Crystal record: RuCo (Cmmm)

This crystal was derived from RuFe (Cmmm; itself made from Fe by substitution) by replacing Fe by Co.

PBE: plane-wave DFT (VASP), gave the structure
r2SCAN: meta-GGA DFT (VASP), at the PBE geometry
LDA: plane-wave DFT (GPAW), at the PBE geometry

Computing times, on virtual CPUs of a shared server
Method | k-points | One run
PBE (VASP) | 15×15×8 | not given
LDA (GPAW) | 15×15×8 | 5.6 min on 2 CPUs
r2SCAN (VASP) | 15×15×8 | not given
One run is the wall time to compute the 2-atom cell from scratch, at fixed geometry with those k-points, plus any analysis of its bands, orbitals and charges, which differs between methods.

A machine-learned potential finds that this structure, once disturbed, distorts and gains at least 241 meV per atom. The density of states is a broadened average over interpolated bands, and can be 20% or more from the value at the Fermi level itself. The Fermi velocity is from interpolated bands, which at times puts it 10 to 20% too low. Bulk RuCo was computed with parallel spins. At its relaxed geometry under PBE, the lower of two antiparallel starts ends about 20 meV per magnetic atom higher, and no other order was tried.

The crystal is orthorhombic (Cmmm). Its primitive cell in POSCAR format:
RuCo
1.0
1.3631 -2.2046 0
1.3631 2.2046 0
0 0 4.2986
Co Ru
1 1
Direct
0.5 0.5 0.5
0 0 0

In PBE it is unstable against its elements.

Property | PBE | r2SCAN | LDA
Formation energy (eV/atom) | 0.379 | n/a | n/a
Spin moment per atom (μB) | 1.21 | 1.62 | 1.05
Volume per atom (Å³) | 12.92 | n/a | n/a
Density of states at E_F (states/eV per atom) | 1.59 | 0.99 | 1.80
Mean Fermi velocity (10⁵ m/s) | 3.4 | 4.8 | 3.0

It has no band gap in PBE, and the states at the Fermi level are mainly Co d and Ru d. The machine-learned potential SevenNet-0 has no result, as its cell changes shape by over a third as it relaxes.

A sample of this composition has been made, with a cell that fits P63/mmc (Koester and Horn, 1952).